Relaxed structures: Ni3Se4O10Cl2

The amount of Fe in Ni3Se4O10Cl2 was varied, by putting it in place of one Ni atom (site 1 of 2) in cells of 57 and 38 atoms. In each cell the atoms and the lattice relaxed.

Ni3Se4O10Cl2 (C2/m), spin-polarized, not the ground state, relaxed in PBEsol:
{"group": "C2/m", "cell": {"a": 7.309, "b": 13.676, "c": 5.653, "beta": 106.85}, "sites": [["Cl", "4i", 0.1942, 0, 0.7394], ["Ni", "2a", 0, 0, 0], ["Ni", "4h", 0, 0.1261, 0.5], ["O", "4h", 0, 0.3885, 0.5], ["O", "8j", 0.1364, 0.1095, 0.2344], ["O", "8j", 0.1859, 0.2207, 0.7168], ["Se", "8j", 0.1553, 0.3383, 0.7834]]}

Ni3Se4O10Cl2 (C2/m), spin-polarized, not the ground state, relaxed in r2SCAN+rVV10:
{"group": "C2/m", "cell": {"a": 7.142, "b": 13.722, "c": 5.702, "beta": 106.22}, "sites": [["Cl", "4i", 0.2064, 0, 0.7419], ["Ni", "2a", 0, 0, 0], ["Ni", "4h", 0, 0.1263, 0.5], ["O", "4h", 0, 0.3879, 0.5], ["O", "8j", 0.1393, 0.1092, 0.2317], ["O", "8j", 0.1868, 0.2223, 0.7127], ["Se", "8j", 0.1494, 0.3376, 0.7801]]}

Fe substituting for Ni (site 1 of 2) in Ni3Se4O10Cl2 (C2/m), 11.1% Fe, spin-polarized, not the ground state, relaxed in HSE06:
{"group": "C2/m", "cell": {"a": 11.75, "b": 13.905, "c": 10.683, "beta": 102.41}, "sites": [["Cl", "4i", 0.0204, 0, 0.777], ["Cl", "4i", 0.1477, 0.5, 0.5508], ["Cl", "4i", 0.1856, 0.5, 0.1188], ["Fe", "2a", 0, 0, 0], ["Ni", "4h", 0, 0.372, 0.5], ["Ni", "4i", 0.1669, 0.5, 0.3349], ["Ni", "8j", 0.1663, 0.1278, 0.8306], ["O", "4h", 0, 0.1137, 0.5], ["O", "8j", 0.0345, 0.2246, 0.7795], ["O", "8j", 0.04, 0.3905, 0.3192], ["O", "8j", 0.1279, 0.1116, 0.0134], ["O", "8j", 0.1314, 0.2754, 0.5518], ["O", "8j", 0.1651, 0.3867, 0.8364], ["O", "8j", 0.2034, 0.2757, 0.1166], ["O", "8j", 0.2071, 0.1099, 0.6499], ["Se", "8j", 0.0223, 0.3381, 0.8208], ["Se", "8j", 0.1422, 0.1617, 0.5103], ["Se", "8j", 0.193, 0.1613, 0.1545]]}

Fe substituting for Ni (site 1 of 2) in Ni3Se4O10Cl2 (C2/m), 11.1% Fe, spin-polarized, not the ground state, relaxed in PBEsol:
{"group": "C2/m", "cell": {"a": 11.575, "b": 13.717, "c": 10.468, "beta": 100.9}, "sites": [["Cl", "4i", 0.0219, 0, 0.7778], ["Cl", "4i", 0.1444, 0.5, 0.5508], ["Cl", "4i", 0.1896, 0.5, 0.1192], ["Fe", "2a", 0, 0, 0], ["Ni", "4h", 0, 0.374, 0.5], ["Ni", "4i", 0.1672, 0.5, 0.3349], ["Ni", "8j", 0.1662, 0.1261, 0.8316], ["O", "4h", 0, 0.1125, 0.5], ["O", "8j", 0.0306, 0.2205, 0.781], ["O", "8j", 0.0436, 0.3906, 0.3214], ["O", "8j", 0.1251, 0.1098, 0.0128], ["O", "8j", 0.134, 0.2796, 0.5529], ["O", "8j", 0.1644, 0.388, 0.8382], ["O", "8j", 0.2007, 0.2791, 0.1167], ["O", "8j", 0.2098, 0.1097, 0.6524], ["Se", "8j", 0.0174, 0.3374, 0.8236], ["Se", "8j", 0.1457, 0.1626, 0.5085], ["Se", "8j", 0.1908, 0.1615, 0.1581]]}

Fe substituting for Ni (site 1 of 2) in Ni3Se4O10Cl2 (C2/m), 11.1% Fe, spin-polarized, not the ground state, relaxed in r2SCAN:
{"group": "C2/m", "cell": {"a": 11.742, "b": 13.822, "c": 10.501, "beta": 102.35}, "sites": [["Cl", "4i", 0.0201, 0, 0.7739], ["Cl", "4i", 0.1478, 0.5, 0.5541], ["Cl", "4i", 0.1856, 0.5, 0.1156], ["Fe", "2a", 0, 0, 0], ["Ni", "4h", 0, 0.3734, 0.5], ["Ni", "4i", 0.167, 0.5, 0.3349], ["Ni", "8j", 0.1664, 0.1264, 0.8307], ["O", "4h", 0, 0.1127, 0.5], ["O", "8j", 0.0341, 0.2229, 0.7781], ["O", "8j", 0.042, 0.3908, 0.3193], ["O", "8j", 0.1259, 0.111, 0.0131], ["O", "8j", 0.1318, 0.2773, 0.5536], ["O", "8j", 0.1653, 0.3879, 0.8362], ["O", "8j", 0.2029, 0.2775, 0.1147], ["O", "8j", 0.2091, 0.1097, 0.6501], ["Se", "8j", 0.0221, 0.3373, 0.8233], ["Se", "8j", 0.1424, 0.1627, 0.508], ["Se", "8j", 0.1926, 0.1622, 0.1568]]}

Fe substituting for Ni (site 1 of 2) in Ni3Se4O10Cl2 (C2/m), 11.1% Fe, spin-polarized, not the ground state, relaxed in r2SCAN+rVV10:
{"group": "C2/m", "cell": {"a": 11.677, "b": 13.76, "c": 10.331, "beta": 102.49}, "sites": [["Cl", "4i", 0.0184, 0, 0.7702], ["Cl", "4i", 0.1493, 0.5, 0.5582], ["Cl", "4i", 0.1844, 0.5, 0.112], ["Fe", "2a", 0, 0, 0], ["Ni", "4h", 0, 0.3738, 0.5], ["Ni", "4i", 0.1671, 0.5, 0.3351], ["Ni", "8j", 0.1662, 0.126, 0.8306], ["O", "4h", 0, 0.1133, 0.5], ["O", "8j", 0.0325, 0.2222, 0.7778], ["O", "8j", 0.0432, 0.391, 0.3186], ["O", "8j", 0.1249, 0.1109, 0.014], ["O", "8j", 0.1331, 0.2781, 0.5542], ["O", "8j", 0.1651, 0.3875, 0.8367], ["O", "8j", 0.2018, 0.2781, 0.1147], ["O", "8j", 0.21, 0.1095, 0.6491], ["Se", "8j", 0.0216, 0.3368, 0.826], ["Se", "8j", 0.1425, 0.1633, 0.5052], ["Se", "8j", 0.1928, 0.1625, 0.1597]]}

Fe substituting for Ni (site 1 of 2) in Ni3Se4O10Cl2 (C2/m), 16.7% Fe, spin-polarized, not the ground state, relaxed in HSE06:
{"group": "C2/m", "cell": {"a": 7.351, "b": 13.924, "c": 11.7, "beta": 107.68}, "sites": [["Cl", "4i", 0.1975, 0, 0.3738], ["Cl", "4i", 0.2014, 0, 0.8673], ["Fe", "2a", 0, 0, 0], ["Ni", "2c", 0, 0, 0.5], ["Ni", "8j", 0.0007, 0.1277, 0.7478], ["O", "8j", 0.0021, 0.3862, 0.7472], ["O", "8j", 0.1413, 0.1115, 0.1215], ["O", "8j", 0.1421, 0.1099, 0.6179], ["O", "8j", 0.1829, 0.2248, 0.3569], ["O", "8j", 0.1833, 0.2238, 0.8528], ["Se", "8j", 0.1534, 0.3375, 0.8835], ["Se", "8j", 0.1542, 0.3385, 0.3886]]}

Fe substituting for Ni (site 1 of 2) in Ni3Se4O10Cl2 (C2/m), 16.7% Fe, spin-polarized, not the ground state, relaxed in PBEsol:
{"group": "C2/m", "cell": {"a": 7.306, "b": 13.741, "c": 11.364, "beta": 106.87}, "sites": [["Cl", "4i", 0.1944, 0, 0.3705], ["Cl", "4i", 0.1981, 0, 0.8657], ["Fe", "2a", 0, 0, 0], ["Ni", "2c", 0, 0, 0.5], ["Ni", "8j", 0.0011, 0.126, 0.2517], ["O", "8j", 0.0002, 0.3876, 0.7489], ["O", "8j", 0.1358, 0.1097, 0.6163], ["O", "8j", 0.1381, 0.1098, 0.1187], ["O", "8j", 0.1849, 0.2202, 0.8576], ["O", "8j", 0.1875, 0.2209, 0.359], ["Se", "8j", 0.153, 0.3371, 0.8897], ["Se", "8j", 0.1564, 0.3378, 0.3925]]}

Fe substituting for Ni (site 1 of 2) in Ni3Se4O10Cl2 (C2/m), 16.7% Fe, spin-polarized, not the ground state, relaxed in r2SCAN:
{"group": "C2/m", "cell": {"a": 7.25, "b": 13.84, "c": 11.597, "beta": 106.82}, "sites": [["Cl", "4i", 0.2009, 0, 0.3722], ["Cl", "4i", 0.2047, 0, 0.866], ["Fe", "2a", 0, 0, 0], ["Ni", "2c", 0, 0, 0.5], ["Ni", "8j", 0.0004, 0.1263, 0.7479], ["O", "8j", 0.0025, 0.3873, 0.7472], ["O", "8j", 0.1391, 0.1109, 0.1194], ["O", "8j", 0.1398, 0.1096, 0.6161], ["O", "8j", 0.1853, 0.223, 0.3563], ["O", "8j", 0.1854, 0.222, 0.8528], ["Se", "8j", 0.1513, 0.3366, 0.8852], ["Se", "8j", 0.1522, 0.3376, 0.39]]}

Fe substituting for Ni (site 1 of 2) in Ni3Se4O10Cl2 (C2/m), 16.7% Fe, spin-polarized, not the ground state, relaxed in r2SCAN+rVV10:
{"group": "C2/m", "cell": {"a": 7.136, "b": 13.779, "c": 11.486, "beta": 106.29}, "sites": [["Cl", "4i", 0.2062, 0, 0.3718], ["Cl", "4i", 0.2099, 0, 0.8657], ["Fe", "2a", 0, 0, 0], ["Ni", "2c", 0, 0, 0.5], ["Ni", "8j", 0.0002, 0.126, 0.7481], ["O", "8j", 0.0022, 0.3869, 0.7475], ["O", "8j", 0.1392, 0.1108, 0.1179], ["O", "8j", 0.1394, 0.1094, 0.6147], ["O", "8j", 0.1869, 0.2213, 0.8542], ["O", "8j", 0.1871, 0.2224, 0.3573], ["Se", "8j", 0.1484, 0.3361, 0.8869], ["Se", "8j", 0.1497, 0.3372, 0.3913]]}
